Crystal record: Hf2ScN (P63/mmc)

Hf2ScN was modelled from Zr2InN (P63/mmc) by replacing In by Sc, then replacing Zr by Hf.

Method
We optimised the atoms and lattice with plane-wave PBEsol in VASP, keeping the symmetry. We then ran rMS-RPBEl (VASP) and r2SCAN (GPAW) on the result. For comparison we relaxed it with the machine-learned potential MACE-MPA-0.

Computing times, on virtual CPUs of a shared AMD EPYC server
Method | k-points | One run
PBEsol (VASP) | 13×13×3 | not given
rMS-RPBEl (VASP) | 13×13×3 | not given
r2SCAN (GPAW) | 13×13×3 | 12 min on 8 CPUs
HSE06 (VASP) | 7×7×1 | not given
MACE-MPA-0 | n/a | under 1 s on 1 CPU
One run is the wall time to compute the 8-atom cell from scratch, at fixed geometry with those k-points, plus any analysis of its bands, orbitals and charges, which differs between methods.

rMS-RPBEl is a regularised meta-GGA “made simple”, meant for molecules on metals. The density of states is a broadened average over interpolated bands, and can be 20% or more from the value at the Fermi level itself.

Properties
Property | Method and value
Formation energy (eV/atom) | PBEsol gives −0.976, MACE-MPA-0 gives −0.945
Volume per atom (Å³) | PBEsol gives 17.16, MACE-MPA-0 gives 17.38
Bulk modulus (GPa) | MACE-MPA-0 gives 120
Density of states at E_F (states/eV per atom) | PBEsol gives 1.05, rMS-RPBEl gives 0.89, r2SCAN gives 0.85

It has no band gap in PBEsol, and the states at the Fermi level are mainly Hf d and Sc d.

Stability
At 0 K, MACE-MPA-0 finds no imaginary vibration in a supercell of 32 atoms.

Structure
The crystal is hexagonal (P63/mmc). Its primitive cell in extended XYZ format, in Å:
8
Lattice="3.1941 0 0 -1.5971 2.7662 0 0 0 15.5381" pbc="T T T"
N 0 0 0
N 0 0 7.769
Hf 0 1.844 9.034
Hf 1.597 0.922 6.504
Hf 1.597 0.922 1.265
Hf 0 1.844 14.273
Sc 0 1.844 3.885
Sc 1.597 0.922 11.654